Relaxed structures: V2O5

In V2O5, a fraction x of the V atoms was replaced by Nb. Every composition used one cell of 14 atoms with 4 of these sites, and the atoms and the lattice relaxed.

V2O5 (Pmmn), relaxed in HSE06+D3 (VASP):
{"group": "Pmmn", "origin": 2, "cell": {"a": 3.539, "b": 11.395, "c": 4.497}, "sites": [["O", "2a", 0.25, 0.25, 0.999], ["O", "4e", 0.25, 0.1057, 0.4572], ["O", "4e", 0.25, 0.5684, 0.9933], ["V", "4e", 0.25, 0.1015, 0.1099]]}

V2O5 (Pmmn), relaxed in rVV10 (our DFT code):
{"group": "Pmmn", "origin": 2, "cell": {"a": 3.563, "b": 11.749, "c": 4.312}, "sites": [["O", "2a", 0.25, 0.25, 0.0057], ["O", "4e", 0.25, 0.1047, 0.4832], ["O", "4e", 0.25, 0.5688, 0.997], ["V", "4e", 0.25, 0.1027, 0.1127]]}

NbV3O10 (Pm), relaxed in HSE06+D3 (VASP):
{"group": "Pm", "cell": {"a": 4.16, "b": 3.611, "c": 11.854, "beta": 90.44}, "sites": [["Nb", "1b", 0.0877, 0.5, 0.6456], ["O", "1a", 0.0093, 0, 0.3121], ["O", "1a", 0.5172, 0, 0.1457], ["O", "1a", 0.5191, 0, 0.861], ["O", "1a", 0.9965, 0, 0.6925], ["O", "1a", 0.9975, 0, 0.0046], ["O", "1b", 0.0069, 0.5, 0.4874], ["O", "1b", 0.4832, 0.5, 0.3458], ["O", "1b", 0.5057, 0.5, 0.6442], ["O", "1b", 0.9896, 0.5, 0.1797], ["O", "1b", 0.9918, 0.5, 0.8275], ["V", "1a", 0.8934, 0, 0.1492], ["V", "1a", 0.8958, 0, 0.861], ["V", "1b", 0.1065, 0.5, 0.3438]]}

NbV3O10 (Pm), relaxed in rVV10 (our DFT code):
{"group": "Pm", "cell": {"a": 4.12, "b": 3.647, "c": 12.162, "beta": 90.26}, "sites": [["Nb", "1b", 0.0833, 0.5, 0.6442], ["O", "1a", 0.0075, 0, 0.3126], ["O", "1a", 0.5037, 0, 0.1467], ["O", "1a", 0.507, 0, 0.8604], ["O", "1a", 0.9935, 0, 0.0049], ["O", "1a", 0.9968, 0, 0.6928], ["O", "1b", 0.0115, 0.5, 0.4873], ["O", "1b", 0.497, 0.5, 0.3448], ["O", "1b", 0.5163, 0.5, 0.6433], ["O", "1b", 0.9919, 0.5, 0.1794], ["O", "1b", 0.9949, 0.5, 0.8283], ["V", "1a", 0.8922, 0, 0.1486], ["V", "1a", 0.8962, 0, 0.8621], ["V", "1b", 0.1081, 0.5, 0.3443]]}

NbV3O10 (Pm), relaxed in r2SCAN+rVV10 (our DFT code):
{"group": "Pm", "cell": {"a": 4.054, "b": 3.615, "c": 11.969, "beta": 90.29}, "sites": [["Nb", "1b", 0.0823, 0.5, 0.645], ["O", "1a", 0.0079, 0, 0.3125], ["O", "1a", 0.5035, 0, 0.1479], ["O", "1a", 0.5063, 0, 0.8593], ["O", "1a", 0.9932, 0, 0.005], ["O", "1a", 0.9977, 0, 0.6935], ["O", "1b", 0.0117, 0.5, 0.4871], ["O", "1b", 0.4972, 0.5, 0.3434], ["O", "1b", 0.5181, 0.5, 0.6444], ["O", "1b", 0.9915, 0.5, 0.1794], ["O", "1b", 0.9935, 0.5, 0.8283], ["V", "1a", 0.8933, 0, 0.1494], ["V", "1a", 0.8968, 0, 0.8615], ["V", "1b", 0.107, 0.5, 0.3434]]}

NbVO5 (Pmn21), relaxed in HSE06+D3 (VASP):
{"group": "Pmn2_1", "cell": {"a": 3.683, "b": 4.012, "c": 12.245}, "sites": [["Nb", "2a", 0, 0.0784, 0.1474], ["O", "2a", 0, 0.0097, 0.9922], ["O", "2a", 0, 0.4912, 0.8514], ["O", "2a", 0, 0.5152, 0.144], ["O", "2a", 0, 0.9894, 0.3211], ["O", "2a", 0, 0.9961, 0.6902], ["V", "2a", 0, 0.0996, 0.8536]]}

NbVO5 (Pmn21), relaxed in rVV10 (our DFT code):
{"group": "Pmn2_1", "cell": {"a": 3.727, "b": 4.048, "c": 12.499}, "sites": [["Nb", "2a", 0, 0.0784, 0.1468], ["O", "2a", 0, 0.0125, 0.9925], ["O", "2a", 0, 0.4983, 0.8508], ["O", "2a", 0, 0.5206, 0.1438], ["O", "2a", 0, 0.991, 0.3218], ["O", "2a", 0, 0.9965, 0.6901], ["V", "2a", 0, 0.1015, 0.8541]]}

NbVO5 (Pmn21), relaxed in r2SCAN+D3(BJ) (our DFT code):
{"group": "Pmn2_1", "cell": {"a": 3.691, "b": 4.012, "c": 12.301}, "sites": [["Nb", "2a", 0, 0.0795, 0.1473], ["O", "2a", 0, 0.0124, 0.9923], ["O", "2a", 0, 0.4963, 0.8502], ["O", "2a", 0, 0.5201, 0.1446], ["O", "2a", 0, 0.9894, 0.3218], ["O", "2a", 0, 0.9963, 0.6905], ["V", "2a", 0, 0.1019, 0.8533]]}

NbVO5 (Pmn21), relaxed in r2SCAN+rVV10 (our DFT code):
{"group": "Pmn2_1", "cell": {"a": 3.691, "b": 3.997, "c": 12.307}, "sites": [["Nb", "2a", 0, 0.0785, 0.1474], ["O", "2a", 0, 0.0128, 0.9923], ["O", "2a", 0, 0.4981, 0.8498], ["O", "2a", 0, 0.5216, 0.1448], ["O", "2a", 0, 0.9896, 0.3219], ["O", "2a", 0, 0.9962, 0.6906], ["V", "2a", 0, 0.1015, 0.8533]]}

Nb3VO10 (Pm), relaxed in rVV10 (our DFT code):
{"group": "Pm", "cell": {"a": 4.02, "b": 3.793, "c": 12.794, "beta": 90.06}, "sites": [["Nb", "1a", 0.9241, 0, 0.1545], ["Nb", "1a", 0.9314, 0, 0.8561], ["Nb", "1b", 0.0685, 0.5, 0.6387], ["O", "1a", 0.0023, 0, 0.6796], ["O", "1a", 0.0117, 0, 0.324], ["O", "1a", 0.4781, 0, 0.1527], ["O", "1a", 0.4837, 0, 0.852], ["O", "1a", 0.9857, 0, 0.0041], ["O", "1b", 0.0098, 0.5, 0.4886], ["O", "1b", 0.4987, 0.5, 0.3504], ["O", "1b", 0.5154, 0.5, 0.6391], ["O", "1b", 0.9935, 0.5, 0.1946], ["O", "1b", 0.9979, 0.5, 0.8126], ["V", "1b", 0.0993, 0.5, 0.3528]]}

Nb3VO10 (Pm), relaxed in r2SCAN+rVV10 (our DFT code):
{"group": "Pm", "cell": {"a": 3.975, "b": 3.756, "c": 12.608, "beta": 90.08}, "sites": [["Nb", "1a", 0.9235, 0, 0.1553], ["Nb", "1a", 0.9306, 0, 0.8555], ["Nb", "1b", 0.0694, 0.5, 0.639], ["O", "1a", 0.0028, 0, 0.6799], ["O", "1a", 0.0131, 0, 0.3241], ["O", "1a", 0.4772, 0, 0.1538], ["O", "1a", 0.4828, 0, 0.8509], ["O", "1a", 0.9855, 0, 0.0042], ["O", "1b", 0.0103, 0.5, 0.4884], ["O", "1b", 0.4982, 0.5, 0.3495], ["O", "1b", 0.5164, 0.5, 0.64], ["O", "1b", 0.9932, 0.5, 0.1952], ["O", "1b", 0.9975, 0.5, 0.8122], ["V", "1b", 0.0995, 0.5, 0.3522]]}

Nb2O5 (Pmmn), relaxed in HSE06+D3 (VASP):
{"group": "Pmmn", "origin": 2, "cell": {"a": 3.797, "b": 12.858, "c": 3.94}, "sites": [["Nb", "4e", 0.25, 0.104, 0.0651], ["O", "2a", 0.25, 0.25, 0.0102], ["O", "4e", 0.25, 0.1022, 0.5131], ["O", "4e", 0.25, 0.565, 0.995]]}

Nb2O5 (Pmmn), relaxed in r2SCAN+D3(BJ) (our DFT code):
{"group": "Pmmn", "origin": 2, "cell": {"a": 3.815, "b": 12.904, "c": 3.964}, "sites": [["Nb", "4e", 0.25, 0.1037, 0.0686], ["O", "2a", 0.25, 0.25, 0.013], ["O", "4e", 0.25, 0.101, 0.5169], ["O", "4e", 0.25, 0.5653, 0.9943]]}

Nb2O5 (Pmmn), relaxed in r2SCAN+rVV10 (our DFT code):
{"group": "Pmmn", "origin": 2, "cell": {"a": 3.816, "b": 12.901, "c": 3.96}, "sites": [["Nb", "4e", 0.25, 0.1036, 0.0685], ["O", "2a", 0.25, 0.25, 0.0133], ["O", "4e", 0.25, 0.1006, 0.5178], ["O", "4e", 0.25, 0.5653, 0.9943]]}
